Crystal record: Pb2CuInO3S (P4/nmm)

Pb2CuInO3S was derived from Sr2CuInO3S (P4/nmm) by replacing Sr by Pb.

How was it computed?
We optimised the atoms and lattice with plane-wave HSE06 in VASP, keeping the symmetry. We then ran local-orbital LDA+U (SIESTA; U = 5 eV on Cu 3d) on the result. For comparison we relaxed it with r2SCAN (VASP).

Computing times, on virtual CPUs of a shared Intel Xeon server
Method | k-points | One run
HSE06 (VASP) | 3×3×1 | not given
r2SCAN (VASP) | 6×6×2 | not given
LDA+U (SIESTA) | 6×6×2 | 73 s on 4 CPUs
SCAN (GPAW) | 6×6×2 | not given
M06-SX (VASP) | 3×3×1 | not given
One run is the wall time to compute the 16-atom cell from scratch, at fixed geometry with those k-points, plus any analysis of its bands, orbitals and charges, which differs between methods. Semilocal runs correct the energies, forces and stresses of HSE06 (VASP) for a coarse k-mesh, and a single run's time leaves them out.

A machine-learned potential finds that this structure, once disturbed, distorts and gains at least 42 meV per atom. Spin-orbit coupling is left out of the properties listed below, though the crystal holds Pb. The formation energy's elemental references include the S8 molecule. Optical values are for the mean permittivity over polarisations, from direct transitions, broadened by 0.1 eV or more, and lack excitons, local fields and phonons. They have a k-mesh of their own (10×10×4), which can leave them a few per cent off. For HSE06 they come from its own bands, often on a coarser mesh. The onset of absorption is not the band gap. In tests on known crystals, it was typically 23% too low in PBEsol and 8% too low in r2SCAN, but 9% too high with the hybrid HSE06. The HSE06 k-mesh is coarse, which can put its gap about 0.1 eV off.

What does the calculation predict?
Method | Band gap (eV) | Formation energy (eV/atom) | Volume per atom (Å³) | Onset of strong absorption (10 per μm), in eV
HSE06 | 1.12 | −0.925 | 16.34 | 2.81
r2SCAN | 0.39 | −1.072 | 16.36 | 1.93
LDA+U | 0.54 | n/a | n/a | n/a

In HSE06 the gap is indirect. The machine-learned potential MACE-MPA-0 disagrees on the volume per atom, giving 17.58 Å³. mBJ in the program VASP has no result, as it failed a test of convergence.

What is known of its stability?
At 0 K, the machine-learned potential MACE-MPA-0 finds it unstable, with imaginary vibration at the zone centre (down to 153i cm⁻¹).

Where are the atoms?
The crystal is tetragonal (P4/nmm). Its primitive cell in fractional coordinates:
a, b, c = 4.133, 4.133, 15.304 Å; α, β, γ = 90°, 90°, 90°
O 0.5 0 0.565
O 0 0.5 0.435
O 0 0 0.2737
O 0.5 0.5 0.7263
O 0.5 0.5 0.2737
O 0 0 0.7263
S 0.5 0 0.9147
S 0 0.5 0.0853
Cu 0 0 0
Cu 0.5 0.5 0
Pb 0.5 0 0.1734
Pb 0 0.5 0.8266
Pb 0.5 0 0.4176
Pb 0 0.5 0.5824
In 0.5 0 0.7054
In 0 0.5 0.2946